CoGa2Al6 (Immm)

The starting structure is a calculated one from the Alexandria database (agm003489974).

The geometry is from r2SCAN (our DFT code, 500 eV cutoff) under symmetry constraints. Values from PBEsol (our DFT code) and the machine-learned potential MACE-MPA-0 follow a separate relaxation.

Computing times, on virtual CPUs of a shared AMD EPYC server
Method | k-points | One run
r2SCAN (our DFT code) | 8×8×8 | 65 s on 1 CPU
r2SCAN (VASP) | 8×8×8 | not given
PBEsol (our DFT code) | 8×8×8 | 47 s on 1 CPU
TM (VASP) | 8×8×8 | not given
r2SCAN+rVV10 (our DFT code) | 8×8×8 | 44 s on 1 CPU
HSE06 (our DFT code) | 8×8×8 | 54 s on 8 CPUs
MACE-MPA-0 | n/a | under 1 s on 1 CPU
PBEsol+DMFT (w2dynamics) | 8×8×8 | not given
One run is the wall time to compute the 9-atom cell from scratch, at fixed geometry with those k-points, plus any analysis of its bands, orbitals and charges, which differs between methods. DMFT's k-points and times are for primitive cells, which can have fewer atoms, and one run covers its bands and all the iterations of its loop.

The properties listed below are for a state with no moment on Co. The density of states is a broadened average over interpolated bands, and can be 20% or more from the value at the Fermi level itself.

The crystal is orthorhombic (Immm). Its primitive cell in fractional coordinates:
a, b, c = 7.206, 7.206, 4.112 Å; α, β, γ = 106.58°, 106.58°, 48.8°
Al 0.778 0.222 0.5
Al 0.222 0.778 0.5
Al 0.9198 0.3868 0.1533
Al 0.0802 0.6132 0.8467
Al 0.6132 0.0802 0.8467
Al 0.3868 0.9198 0.1533
Co 0 0 0
Ga 0.3325 0.3325 0.3325
Ga 0.6675 0.6675 0.6675

Formation energy (eV/atom): r2SCAN gives −0.164, PBEsol gives −0.161, MACE-MPA-0 gives −0.157
Volume per atom (Å³): r2SCAN gives 16.95, PBEsol gives 16.92, MACE-MPA-0 gives 17.10
Bulk modulus (GPa): PBEsol gives 86, MACE-MPA-0 gives 77
Density of states at E_F (states/eV per atom): r2SCAN gives 0.22, PBEsol gives 0.26
Highest phonon at Γ (cm⁻¹): PBEsol gives 346, MACE-MPA-0 gives 304

It has no band gap in r2SCAN. It has none in HSE06 either. Dynamical mean-field theory (PBEsol+DMFT in w2dynamics; U = 7.3 eV and J = 0.88 eV on Co d) describes the paramagnet at 600 K. Such results depend on U and J. The paramagnet is a Fermi liquid. It has a mass enhancement of 1.1 and no large unscreened d moment.

At 0 K, PBEsol finds no imaginary vibration at the zone centre.